Relaxed structures: I

In pure I, one I atom in 32 (site 2 of 2) was replaced by Se or Te. All runs used one cell of 32 atoms, in which the atoms and the lattice relaxed.

I (Cmcm), relaxed in SCAN+rVV10 (VASP):
{"group": "Cmcm", "cell": {"a": 7.176, "b": 4.997, "c": 9.387}, "sites": [["I", "4a", 0, 0, 0], ["I", "4c", 0, 0.3466, 0.75]]}

I (Cmcm), relaxed in HSE06+D3(BJ) (VASP):
{"group": "Cmcm", "cell": {"a": 6.956, "b": 4.806, "c": 9.308}, "sites": [["I", "4a", 0, 0, 0], ["I", "4c", 0, 0.3529, 0.25]]}

Se substituting for I (site 2 of 2) in I (Cmcm), 1 in 32, spin-polarized, relaxed in r2SCAN+D3(BJ) (our DFT code):
{"group": "Fmm2", "cell": {"a": 14.443, "b": 18.577, "c": 20.406}, "sites": [["I", "4a", 0, 0, 0.167], ["I", "4a", 0, 0, 0.6638], ["I", "4a", 0, 0, 0.9172], ["I", "8b", 0.25, 0.25, 0.2129], ["I", "8b", 0.25, 0.25, 0.4621], ["I", "8c", 0, 0.1089, 0.4862], ["I", "8c", 0, 0.1249, 0.2541], ["I", "8c", 0, 0.1251, 0.7513], ["I", "8c", 0, 0.1286, 0.0027], ["I", "8c", 0, 0.2435, 0.5829], ["I", "8c", 0, 0.2485, 0.8393], ["I", "8d", 0.2466, 0, 0.0391], ["I", "8d", 0.2493, 0, 0.7884], ["I", "16e", 0.2481, 0.125, 0.8751], ["I", "16e", 0.2489, 0.1254, 0.1261], ["Se", "4a", 0, 0, 0.4091]]}

Se substituting for I (site 2 of 2) in I (Cmcm), 1 in 32, spin-polarized, relaxed in rVV10 (our DFT code) (doubtful: it relaxed to a cell whose proportions differ from the given one's by over 8%):
{"group": "Fmm2", "cell": {"a": 14.52, "b": 19.508, "c": 18.689}, "sites": [["I", "4a", 0, 0, 0.1634], ["I", "4a", 0, 0, 0.4081], ["I", "4a", 0, 0, 0.9108], ["I", "8b", 0.25, 0.25, 0.2193], ["I", "8b", 0.25, 0.25, 0.4673], ["I", "8c", 0, 0.1069, 0.733], ["I", "8c", 0, 0.1234, 0.5023], ["I", "8c", 0, 0.1259, 0.0023], ["I", "8c", 0, 0.1289, 0.2548], ["I", "8c", 0, 0.2434, 0.8378], ["I", "8c", 0, 0.2494, 0.5939], ["I", "8d", 0.2456, 0, 0.5362], ["I", "8d", 0.2499, 0, 0.7833], ["I", "16e", 0.2478, 0.1261, 0.1271], ["I", "16e", 0.2487, 0.1249, 0.8754], ["Se", "4a", 0, 0, 0.6472]]}

Se substituting for I (site 2 of 2) in I (Cmcm), 1 in 32, spin-polarized, relaxed in SCAN+rVV10 (VASP):
{"group": "Fmm2", "cell": {"a": 14.357, "b": 18.762, "c": 19.912}, "sites": [["I", "4a", 0, 0, 0.1666], ["I", "4a", 0, 0, 0.4149], ["I", "4a", 0, 0, 0.915], ["I", "8b", 0.25, 0.25, 0.2125], ["I", "8b", 0.25, 0.25, 0.4621], ["I", "8c", 0, 0.1104, 0.7392], ["I", "8c", 0, 0.1244, 0.5027], ["I", "8c", 0, 0.1253, 0.0019], ["I", "8c", 0, 0.1281, 0.2516], ["I", "8c", 0, 0.244, 0.8325], ["I", "8c", 0, 0.2498, 0.0889], ["I", "8d", 0.2471, 0, 0.2885], ["I", "8d", 0.2493, 0, 0.5389], ["I", "16e", 0.2484, 0.1252, 0.1256], ["I", "16e", 0.2493, 0.1251, 0.3754], ["Se", "4a", 0, 0, 0.6617]]}

Se substituting for I (site 2 of 2) in I (Cmcm), 1 in 32, spin-polarized, relaxed in HSE06+D3(BJ) (VASP):
{"group": "Fmm2", "cell": {"a": 13.939, "b": 18.653, "c": 18.977}, "sites": [["I", "4a", 0, 0, 0.1653], ["I", "4a", 0, 0, 0.4127], ["I", "4a", 0, 0, 0.9133], ["I", "8b", 0.25, 0.25, 0.2148], ["I", "8b", 0.25, 0.25, 0.4638], ["I", "8c", 0, 0.1083, 0.7367], ["I", "8c", 0, 0.1241, 0.503], ["I", "8c", 0, 0.1255, 0.002], ["I", "8c", 0, 0.1284, 0.2537], ["I", "8c", 0, 0.2443, 0.8356], ["I", "8c", 0, 0.2499, 0.091], ["I", "8d", 0.2478, 0, 0.2863], ["I", "8d", 0.2481, 0, 0.5375], ["I", "16e", 0.2479, 0.1256, 0.1259], ["I", "16e", 0.2499, 0.1251, 0.8751], ["Se", "4a", 0, 0, 0.6563]]}

Te substituting for I (site 2 of 2) in I (Cmcm), 1 in 32, spin-polarized, relaxed in r2SCAN+D3(BJ) (our DFT code):
{"group": "Fmm2", "cell": {"a": 14.476, "b": 18.827, "c": 20.122}, "sites": [["I", "4a", 0, 0, 0.1658], ["I", "4a", 0, 0, 0.4197], ["I", "4a", 0, 0, 0.9124], ["I", "8b", 0.25, 0.25, 0.212], ["I", "8b", 0.25, 0.25, 0.4616], ["I", "8c", 0, 0.1126, 0.7363], ["I", "8c", 0, 0.1244, 0.9996], ["I", "8c", 0, 0.126, 0.5059], ["I", "8c", 0, 0.1269, 0.254], ["I", "8c", 0, 0.2468, 0.089], ["I", "8c", 0, 0.2491, 0.8371], ["I", "8d", 0.2452, 0, 0.2893], ["I", "8d", 0.2484, 0, 0.0392], ["I", "16e", 0.247, 0.1256, 0.1255], ["I", "16e", 0.2492, 0.1252, 0.3754], ["Te", "4a", 0, 0, 0.6504]]}

Te substituting for I (site 2 of 2) in I (Cmcm), 1 in 32, spin-polarized, relaxed in rVV10 (our DFT code) (doubtful: it relaxed to a cell whose proportions differ from the given one's by over 8%):
{"group": "Fmm2", "cell": {"a": 14.536, "b": 19.621, "c": 18.673}, "sites": [["I", "4a", 0, 0, 0.1593], ["I", "4a", 0, 0, 0.6595], ["I", "4a", 0, 0, 0.9121], ["I", "8b", 0.25, 0.25, 0.2163], ["I", "8b", 0.25, 0.25, 0.4687], ["I", "8c", 0, 0.1109, 0.4858], ["I", "8c", 0, 0.1245, 0.2529], ["I", "8c", 0, 0.1254, 0.7506], ["I", "8c", 0, 0.1273, 0.0055], ["I", "8c", 0, 0.2482, 0.5917], ["I", "8c", 0, 0.2492, 0.8435], ["I", "8d", 0.2474, 0, 0.2865], ["I", "8d", 0.2484, 0, 0.0337], ["I", "16e", 0.2466, 0.1267, 0.877], ["I", "16e", 0.2486, 0.125, 0.6249], ["Te", "4a", 0, 0, 0.391]]}

Te substituting for I (site 2 of 2) in I (Cmcm), 1 in 32, spin-polarized, relaxed in SCAN+rVV10 (VASP):
{"group": "Fmm2", "cell": {"a": 14.434, "b": 19.073, "c": 19.489}, "sites": [["I", "4a", 0, 0, 0.1689], ["I", "4a", 0, 0, 0.6635], ["I", "4a", 0, 0, 0.9157], ["I", "8b", 0.25, 0.25, 0.2112], ["I", "8b", 0.25, 0.25, 0.4624], ["I", "8c", 0, 0.1126, 0.4868], ["I", "8c", 0, 0.1246, 0.7504], ["I", "8c", 0, 0.1258, 0.2552], ["I", "8c", 0, 0.1264, 0.0038], ["I", "8c", 0, 0.2476, 0.8391], ["I", "8c", 0, 0.2488, 0.5864], ["I", "8d", 0.2454, 0, 0.039], ["I", "8d", 0.2494, 0, 0.29], ["I", "16e", 0.2469, 0.1259, 0.876], ["I", "16e", 0.2496, 0.1251, 0.1251], ["Te", "4a", 0, 0, 0.3989]]}

Te substituting for I (site 2 of 2) in I (Cmcm), 1 in 32, spin-polarized, relaxed in HSE06+D3(BJ) (VASP):
{"group": "Fmm2", "cell": {"a": 13.96, "b": 18.887, "c": 18.749}, "sites": [["I", "4a", 0, 0, 0.0848], ["I", "4a", 0, 0, 0.3355], ["I", "4a", 0, 0, 0.5875], ["I", "8b", 0.25, 0.25, 0.0371], ["I", "8b", 0.25, 0.25, 0.2851], ["I", "8c", 0, 0.1113, 0.7642], ["I", "8c", 0, 0.125, 0.4994], ["I", "8c", 0, 0.1257, 0.9961], ["I", "8c", 0, 0.1272, 0.2454], ["I", "8c", 0, 0.2485, 0.4095], ["I", "8c", 0, 0.2487, 0.6613], ["I", "8d", 0.2469, 0, 0.9606], ["I", "8d", 0.2475, 0, 0.2131], ["I", "16e", 0.247, 0.1266, 0.3733], ["I", "16e", 0.2492, 0.1251, 0.6252], ["Te", "4a", 0, 0, 0.855]]}
